Relaxed structures: Th2Cu

In Th2Cu, every Cu atom was replaced by Zn, Pd or Ag. Each began in the structure of Th2Cu, and the atoms and the lattice relaxed within its symmetry.

Th2Pd (I4/mcm), held on the lattice of Th2Cu, relaxed in r2SCAN:
{"group": "I4/mcm", "cell": {"a": 7.316, "c": 5.71}, "sites": [["Pd", "4a", 0, 0, 0.25], ["Th", "8h", 0.1604, 0.3396, 0.5]]}

Th2Pd (I4/mcm), held on the lattice of Th2Cu, relaxed in PBEsol:
{"group": "I4/mcm", "cell": {"a": 7.212, "c": 5.623}, "sites": [["Pd", "4a", 0, 0, 0.25], ["Th", "8h", 0.1594, 0.3406, 0.5]]}
